Relaxed structures: Ga3Al3N5P

In Ga3Al3N5P, one N atom in 15 (site 1 of 5) was replaced by C or O. All runs used one cell of 36 atoms, in which the atoms and the lattice relaxed.

Ga3Al3N5P (Cm), relaxed in r2SCAN+D3(BJ)-ATM:
{"group": "Cm", "cell": {"a": 12.101, "b": 3.249, "c": 7.694, "beta": 105.22}, "sites": [["Al", "2a", 0.0423, 0.5, 0.1366], ["Al", "2a", 0.3026, 0, 0.0715], ["Al", "2a", 0.4396, 0.5, 0.3936], ["Ga", "2a", 0.1036, 0.5, 0.6894], ["Ga", "2a", 0.2218, 0, 0.435], ["Ga", "2a", 0.391, 0.5, 0.7795], ["N", "2a", 0.0071, 0, 0.6382], ["N", "2a", 0.0595, 0, 0.2739], ["N", "2a", 0.2385, 0.5, 0.5854], ["N", "2a", 0.356, 0, 0.3244], ["N", "2a", 0.4098, 0, 0.9353], ["P", "2a", 0.1782, 0.5, 0.9872]]}

C substituting for N (site 1 of 5) in Ga3Al3N5P (Cm), 1 in 15, relaxed in r2SCAN:
36
Lattice="-2.0487 0 7.5133 -6.128 -4.8004 -0.0205 6.128 -4.8004 0.0205" pbc="T T T"
Al -2.532 -4.8 0.55
Al 3.607 -6.393 0.567
Al 3.607 -3.208 0.567
Al 0.216 -7.997 1.043
Al 0.216 -1.604 1.043
Al 0.219 -4.8 1.061
N 0.163 -6.411 2.069
N -5.948 -4.8 2.052
N 0.163 -3.19 2.069
N -2.413 -7.991 2.398
N -2.437 -4.8 2.414
N -2.413 -1.61 2.398
Al -1.533 -6.404 2.96
Al 4.582 -4.8 2.986
Al -1.533 -3.197 2.96
Ga 1.837 -6.38 3.305
Ga -4.301 -4.8 3.265
Ga 1.837 -3.221 3.305
N -4.4 -6.382 4.398
C 1.736 -4.8 4.442
N -4.4 -3.219 4.398
N -1.252 -6.408 4.792
N -7.322 -4.8 4.765
N -1.252 -3.193 4.792
Ga -0.131 -7.997 5.142
Ga -0.12 -4.8 5.139
Ga -0.131 -1.604 5.142
Ga -2.938 -6.409 5.842
Ga 3.175 -4.8 5.835
Ga -2.938 -3.192 5.842
N -3.027 -4.8 7.047
N -3.014 -7.997 7.055
N -3.014 -1.604 7.055
P -6.006 -6.408 7.371
P 0.101 -4.8 7.405
P -6.006 -3.193 7.371

C substituting for N (site 1 of 5) in Ga3Al3N5P (Cm), 1 in 15, relaxed in PBEsol:
36
Lattice="-2.0505 0 7.5196 -6.1224 -4.7989 -0.0175 6.1224 -4.7989 0.0175" pbc="T T T"
Al -2.529 -4.799 0.55
Al 3.603 -6.39 0.562
Al 3.603 -3.208 0.562
Al 0.215 -7.995 1.048
Al 0.215 -1.603 1.048
Al 0.22 -4.799 1.065
N 0.165 -6.409 2.078
N -5.943 -4.799 2.065
N 0.165 -3.189 2.078
N -2.419 -7.988 2.402
N -2.443 -4.799 2.42
N -2.419 -1.609 2.402
Al -1.537 -6.401 2.965
Al 4.57 -4.799 2.99
Al -1.537 -3.196 2.965
Ga 1.835 -6.377 3.304
Ga -4.298 -4.799 3.268
Ga 1.835 -3.22 3.304
N -4.394 -6.381 4.405
C 1.736 -4.799 4.445
N -4.394 -3.217 4.405
N -1.253 -6.405 4.8
N -7.319 -4.799 4.777
N -1.253 -3.192 4.8
Ga -0.13 -7.993 5.14
Ga -0.12 -4.799 5.134
Ga -0.13 -1.604 5.14
Ga -2.938 -6.407 5.85
Ga 3.171 -4.799 5.84
Ga -2.938 -3.191 5.85
N -3.023 -4.799 7.047
N -3.01 -7.995 7.055
N -3.01 -1.603 7.055
P -6.009 -6.406 7.374
P 0.092 -4.799 7.4
P -6.009 -3.192 7.374

C substituting for N (site 1 of 5) in Ga3Al3N5P (Cm), 1 in 15, relaxed in r2SCAN+D3(BJ)-ATM:
36
Lattice="-2.0436 0 7.4962 -6.1122 -4.7873 -0.0203 6.1122 -4.7873 0.0203" pbc="T T T"
Al -2.525 -4.787 0.548
Al 3.597 -6.375 0.565
Al 3.597 -3.2 0.565
Al 0.215 -7.975 1.042
Al 0.215 -1.599 1.042
Al 0.218 -4.787 1.06
N -5.933 -4.787 2.05
N 0.164 -6.393 2.066
N 0.164 -3.181 2.066
N -2.408 -7.969 2.392
N -2.432 -4.787 2.409
N -2.408 -1.605 2.392
Al -1.53 -6.386 2.954
Al 4.569 -4.787 2.98
Al -1.53 -3.188 2.954
Ga 1.832 -6.362 3.296
Ga -4.289 -4.787 3.256
Ga 1.832 -3.212 3.296
N -4.387 -6.364 4.389
C 1.733 -4.787 4.432
N -4.387 -3.21 4.389
N -1.25 -6.39 4.781
N -7.303 -4.787 4.755
N -1.25 -3.184 4.781
Ga -0.13 -7.974 5.129
Ga -0.119 -4.787 5.126
Ga -0.13 -1.601 5.129
Ga -2.931 -6.392 5.828
Ga 3.168 -4.787 5.821
Ga -2.931 -3.183 5.828
N -3.006 -7.975 7.038
N -3.019 -4.787 7.03
N -3.006 -1.6 7.038
P -5.992 -6.391 7.354
P 0.099 -4.787 7.386
P -5.992 -3.184 7.354

O substituting for N (site 1 of 5) in Ga3Al3N5P (Cm), 1 in 15, relaxed in r2SCAN:
36
Lattice="-2.0382 0 7.4579 -6.1054 -4.8969 -0.0228 6.1054 -4.8969 0.0228" pbc="T T T"
Al -2.548 -4.897 0.525
Al 3.559 -6.536 0.553
Al 3.559 -3.258 0.553
Al 0.237 -8.16 1.029
Al 0.244 -4.897 1.008
Al 0.237 -1.634 1.029
N 0.161 -6.526 2.037
N -5.939 -4.897 2.023
N 0.161 -3.268 2.037
N -2.419 -8.168 2.416
N -2.422 -4.897 2.413
N -2.419 -1.626 2.416
Al -1.54 -6.528 2.926
Al -1.54 -3.266 2.926
Al 4.573 -4.897 2.96
Ga 1.816 -6.562 3.211
Ga -4.288 -4.897 3.237
Ga 1.816 -3.232 3.211
O 1.671 -4.897 4.344
N -4.391 -6.541 4.354
N -4.391 -3.253 4.354
N -7.303 -4.897 4.738
N -1.225 -6.536 4.753
N -1.225 -3.258 4.753
Ga -0.132 -8.152 5.15
Ga -0.224 -4.897 5.167
Ga -0.132 -1.642 5.15
Ga -2.931 -6.536 5.801
Ga -2.931 -3.257 5.801
Ga 3.288 -4.897 5.906
N -3 -8.157 6.987
N -3.004 -4.897 6.967
N -3 -1.637 6.987
P -5.938 -6.529 7.355
P 0.187 -4.897 7.368
P -5.938 -3.265 7.355

O substituting for N (site 1 of 5) in Ga3Al3N5P (Cm), 1 in 15, relaxed in PBEsol:
36
Lattice="-2.0426 0 7.4609 -6.102 -4.8976 -0.0183 6.102 -4.8976 0.0183" pbc="T T T"
Al 3.56 -6.539 0.549
Al -2.545 -4.898 0.525
Al 3.56 -3.256 0.549
Al 0.234 -8.161 1.03
Al 0.243 -4.898 1.011
Al 0.234 -1.634 1.03
N 0.16 -6.526 2.043
N -5.937 -4.898 2.032
N 0.16 -3.269 2.043
N -2.424 -8.169 2.422
N -2.429 -4.898 2.418
N -2.424 -1.627 2.422
Al -1.546 -6.528 2.929
Al -1.546 -3.267 2.929
Al 4.564 -4.898 2.958
Ga 1.813 -6.564 3.208
Ga -4.289 -4.898 3.237
Ga 1.813 -3.231 3.208
N -4.39 -6.54 4.358
O 1.683 -4.898 4.361
N -4.39 -3.255 4.358
N -7.301 -4.898 4.748
N -1.227 -6.537 4.76
N -1.227 -3.258 4.76
Ga -0.135 -8.153 5.146
Ga -0.135 -1.642 5.146
Ga -0.226 -4.898 5.168
Ga -2.934 -6.536 5.805
Ga -2.934 -3.259 5.805
Ga 3.278 -4.898 5.901
N -3 -8.157 6.98
N -3.003 -4.898 6.962
N -3 -1.638 6.98
P -5.945 -6.53 7.357
P 0.179 -4.898 7.371
P -5.945 -3.265 7.357
